Relaxed structures: TiTaRu2

Biaxial strain was applied to TiTaRu2 in the (110) plane. Positive strain is tensile. The atoms and the rest of the lattice relaxed, so that the only stress is the imposed one.

TiTaRu2 (P4/mmm), -2% biaxial strain in the (110) plane, relaxed in PBEsol (GPAW):
{"group": "Cmmm", "cell": {"a": 4.247, "b": 4.431, "c": 6.174}, "sites": [["Ru", "4l", 0, 0.5, 0.2594], ["Ta", "2a", 0, 0, 0], ["Ti", "2d", 0, 0, 0.5]]}

TiTaRu2 (P4/mmm), -1% biaxial strain in the (110) plane, relaxed in PBEsol (GPAW):
{"group": "Cmmm", "cell": {"a": 4.29, "b": 4.381, "c": 6.237}, "sites": [["Ru", "4l", 0, 0.5, 0.26], ["Ta", "2a", 0, 0, 0], ["Ti", "2d", 0, 0, 0.5]]}

TiTaRu2 (P4/mmm), +1% biaxial strain in the (110) plane, relaxed in PBEsol (GPAW):
{"group": "Cmmm", "cell": {"a": 4.288, "b": 4.377, "c": 6.363}, "sites": [["Ru", "4l", 0, 0.5, 0.2605], ["Ta", "2a", 0, 0, 0], ["Ti", "2d", 0, 0, 0.5]]}

TiTaRu2 (P4/mmm), +2% biaxial strain in the (110) plane, relaxed in PBEsol (GPAW):
{"group": "Cmmm", "cell": {"a": 4.244, "b": 4.42, "c": 6.426}, "sites": [["Ru", "4l", 0, 0.5, 0.2606], ["Ta", "2a", 0, 0, 0], ["Ti", "2d", 0, 0, 0.5]]}

TiTaRu2 (P4/mmm), +2% biaxial strain in the (110) plane, other dimensions held, relaxed in PBEsol (GPAW):
{"group": "Cmmm", "cell": {"a": 4.333, "b": 4.42, "c": 6.426}, "sites": [["Ru", "4l", 0, 0.5, 0.2591], ["Ta", "2a", 0, 0, 0], ["Ti", "2d", 0, 0, 0.5]]}
